Relaxed structures: Fe4RhCo3

Hydrostatic pressure was applied to Fe4RhCo3. The atoms and the lattice relaxed at each pressure.

Fe4RhCo3 (P4/mmm), at 3 GPa, spin-polarized, relaxed in PBEsol:
{"group": "P4/mmm", "cell": {"a": 3.996, "c": 5.705}, "sites": [["Co", "1a", 0, 0, 0], ["Co", "1b", 0, 0, 0.5], ["Co", "1c", 0.5, 0.5, 0], ["Fe", "4i", 0, 0.5, 0.2395], ["Rh", "1d", 0.5, 0.5, 0.5]]}

Fe4RhCo3 (P4/mmm), at 6 GPa, spin-polarized, relaxed in PBEsol:
{"group": "P4/mmm", "cell": {"a": 3.979, "c": 5.681}, "sites": [["Co", "1a", 0, 0, 0], ["Co", "1b", 0, 0, 0.5], ["Co", "1c", 0.5, 0.5, 0], ["Fe", "4i", 0, 0.5, 0.2393], ["Rh", "1d", 0.5, 0.5, 0.5]]}

Fe4RhCo3 (P4/mmm), at 9 GPa, spin-polarized, relaxed in PBEsol:
{"group": "P4/mmm", "cell": {"a": 3.963, "c": 5.66}, "sites": [["Co", "1a", 0, 0, 0], ["Co", "1b", 0, 0, 0.5], ["Co", "1c", 0.5, 0.5, 0], ["Fe", "4i", 0, 0.5, 0.2392], ["Rh", "1d", 0.5, 0.5, 0.5]]}
